Relaxed structures: Ba3Sn2

Films of Ba3Sn2 with (100) faces were cut to different thicknesses. Each has the bulk's composition, and bare surfaces. The in-plane lattice was held at the bulk's, and all atoms relaxed.

Ba3Sn2 (P43212), relaxed in r2SCAN (VASP):
{"group": "P4_32_12", "cell": {"a": 6.667, "c": 18.056}, "sites": [["Ba", "4a", 0.1767, 0.1767, 0], ["Ba", "8b", 0.084, 0.3397, 0.3858], ["Sn", "8b", 0.0855, 0.1722, 0.7975]]}

The (100) surface of Ba3Sn2 (P43212), 6.5 Å film, relaxed in r2SCAN (VASP):
20
Lattice="6.6664 0 0 0 18.0564 0 0 0 18.5533" pbc="T T F"
Ba 3.931 6.163 6.335
Ba 2.079 2.323 6.955
Sn 0.622 5.504 7
Ba 0.499 9.102 7.099
Ba 4.512 11.685 7.726
Sn 1.299 12.579 7.761
Sn 5.468 3.557 8.285
Ba 2.751 15.643 8.384
Ba 5.753 17.955 8.671
Sn 3.085 8.244 9.05
Sn 6.418 14.326 9.503
Ba 2.42 4.615 9.882
Ba 6.084 6.927 10.17
Sn 2.135 0.957 10.269
Sn 4.633 9.991 10.792
Ba 1.179 10.885 10.828
Ba 3.833 13.469 11.454
Ba 5.412 2.191 11.599
Sn 3.955 17.066 11.554
Ba 0.598 16.407 12.219

The (100) surface of Ba3Sn2 (P43212), 6.5 Å film, relaxed in PBEsol (Quantum ESPRESSO):
20
Lattice="6.5595 0 0 0 17.8076 0 0 0 18.5533" pbc="T T F"
Ba 3.944 6.128 6.426
Ba 0.78 8.994 6.64
Ba 2.143 2.324 7.004
Sn 0.684 5.458 7.022
Sn 1.023 12.412 7.481
Ba 4.278 11.373 7.898
Sn 5.44 3.552 8.368
Ba 2.703 15.258 8.498
Ba 5.673 17.69 8.62
Sn 2.851 8.172 9.147
Sn 6.131 14.088 9.406
Ba 2.393 4.57 9.933
Ba 5.983 7.001 10.056
Sn 2.16 0.9 10.186
Ba 0.998 10.887 10.656
Sn 4.303 9.848 11.072
Ba 5.422 2.128 11.55
Sn 3.963 16.802 11.532
Ba 4.06 13.265 11.913
Ba 0.664 16.132 12.127

The (100) surface of Ba3Sn2 (P43212), 9.8 Å film, relaxed in r2SCAN (VASP):
30
Lattice="6.6664 0 0 0 18.0564 0 0 0 21.8233" pbc="T T F"
Ba 4.025 6.292 6.323
Ba 1.155 9.105 6.539
Sn 0.709 5.554 6.724
Ba 2.148 2.343 6.888
Sn 0.858 12.448 7.179
Sn 5.546 3.572 7.933
Ba 4.29 11.26 8.085
Ba 2.578 15.354 8.077
Sn 6.007 14.353 8.888
Ba 5.552 17.95 8.875
Sn 2.736 8.299 9.706
Ba 2.294 4.629 9.838
Ba 6.035 7.034 9.859
Sn 2.214 0.832 10.16
Ba 1.012 11.524 10.502
Ba 5.655 2.496 11.321
Sn 4.453 9.86 11.663
Ba 4.372 13.657 11.985
Ba 0.632 16.063 11.964
Sn 3.93 17.327 12.117
Sn 0.659 5.324 12.935
Ba 1.114 8.922 12.949
Ba 2.376 2.232 13.738
Ba 4.088 6.326 13.746
Sn 1.12 12.6 13.891
Sn 5.808 3.42 14.644
Ba 4.518 11.371 14.935
Sn 5.957 14.582 15.1
Ba 5.512 0.077 15.285
Ba 2.641 15.321 15.5

The (100) surface of Ba3Sn2 (P43212), 9.8 Å film, relaxed in PBEsol (Quantum ESPRESSO):
30
Lattice="6.5595 0 0 0 17.8076 0 0 0 21.8233" pbc="T T F"
Ba 3.969 6.267 6.479
Ba 1.126 8.984 6.622
Sn 0.72 5.478 6.811
Ba 2.16 2.297 6.943
Sn 0.864 12.305 7.204
Sn 5.475 3.507 8.006
Ba 4.23 11.087 8.138
Ba 2.563 15.183 8.191
Sn 5.922 14.156 8.927
Ba 5.474 17.717 8.881
Sn 2.685 8.154 9.728
Ba 2.27 4.53 9.879
Ba 5.953 6.914 9.898
Sn 2.168 0.82 10.167
Ba 1.018 11.353 10.491
Ba 5.542 2.449 11.333
Sn 4.391 9.724 11.656
Ba 4.29 13.434 11.944
Ba 0.607 15.818 11.925
Sn 3.875 17.058 12.096
Sn 0.638 5.252 12.896
Ba 1.085 8.813 12.942
Ba 3.996 6.279 13.633
Ba 2.33 2.183 13.685
Sn 1.084 12.411 13.818
Sn 5.696 3.401 14.619
Ba 4.399 11.201 14.88
Sn 5.84 14.382 15.012
Ba 5.433 0.081 15.201
Ba 2.591 15.17 15.345

The (100) surface of Ba3Sn2 (P43212), 13.1 Å film, relaxed in r2SCAN (VASP):
40
Lattice="6.6664 0 0 0 18.0564 0 0 0 25.0932" pbc="T T F"
Ba 3.992 6.227 6.377
Ba 1.123 9.067 6.485
Sn 0.688 5.489 6.707
Ba 2.136 2.295 6.862
Sn 0.916 12.473 7.163
Sn 5.546 3.546 8.05
Ba 4.318 11.288 7.975
Ba 2.624 15.383 8.12
Sn 6.048 14.349 8.865
Ba 5.597 17.961 8.903
Sn 2.808 8.201 9.583
Ba 2.226 4.528 9.819
Ba 6.128 6.994 9.803
Sn 2.226 0.802 10.159
Ba 1.057 11.424 10.438
Sn 4.473 9.897 11.372
Ba 5.636 2.499 11.461
Ba 4.494 13.591 12.024
Ba 0.667 15.952 11.954
Sn 3.962 17.247 12.016
Sn 0.628 5.324 13.077
Ba 4 6.618 13.139
Ba 1.161 8.979 13.069
Ba 2.303 2.015 13.632
Sn 1.14 12.673 13.721
Ba 4.39 11.146 14.655
Sn 5.559 3.713 14.935
Ba 2.794 15.577 15.291
Ba 5.559 18.043 15.274
Sn 6.141 14.37 15.511
Ba 2.263 4.609 16.19
Sn 2.715 8.222 16.228
Sn 2.213 0.968 17.044
Ba 5.957 7.188 16.973
Ba 0.985 11.283 17.118
Sn 4.25 10.097 17.93
Ba 5.47 2.219 18.232
Sn 4.021 17.081 18.386
Ba 4.456 13.503 18.608
Ba 0.659 16.343 18.716

The (100) surface of Ba3Sn2 (P43212), 13.1 Å film, relaxed in PBEsol (Quantum ESPRESSO):
40
Lattice="6.5595 0 0 0 17.8076 0 0 0 25.0932" pbc="T T F"
Ba 3.927 6.221 6.537
Ba 1.078 8.978 6.596
Sn 0.686 5.451 6.835
Ba 2.147 2.284 6.949
Sn 0.914 12.365 7.232
Ba 4.251 11.145 8.05
Sn 5.463 3.516 8.153
Ba 2.606 15.238 8.312
Ba 5.519 17.743 8.919
Sn 5.954 14.168 8.97
Sn 2.746 8.094 9.621
Ba 2.19 4.463 9.91
Ba 6.029 6.892 9.891
Sn 2.171 0.82 10.178
Ba 1.064 11.282 10.46
Sn 4.417 9.782 11.392
Ba 5.529 2.452 11.487
Ba 4.396 13.391 12.038
Ba 0.626 15.733 11.994
Sn 3.885 16.989 11.971
Sn 0.605 5.271 13.122
Ba 3.906 6.526 13.099
Ba 1.116 8.868 13.055
Ba 2.249 2 13.606
Sn 1.137 12.477 13.701
Ba 4.344 10.977 14.633
Sn 5.45 3.632 14.915
Ba 2.749 15.368 15.203
Ba 5.469 17.796 15.183
Sn 6.026 14.165 15.472
Sn 2.674 8.092 16.123
Ba 2.239 4.517 16.174
Ba 5.885 7.021 16.781
Sn 2.183 0.936 16.94
Ba 0.971 11.114 17.043
Sn 4.194 9.895 17.862
Ba 5.427 2.168 18.144
Sn 3.966 16.809 18.259
Ba 4.358 13.281 18.497
Ba 0.647 16.039 18.556
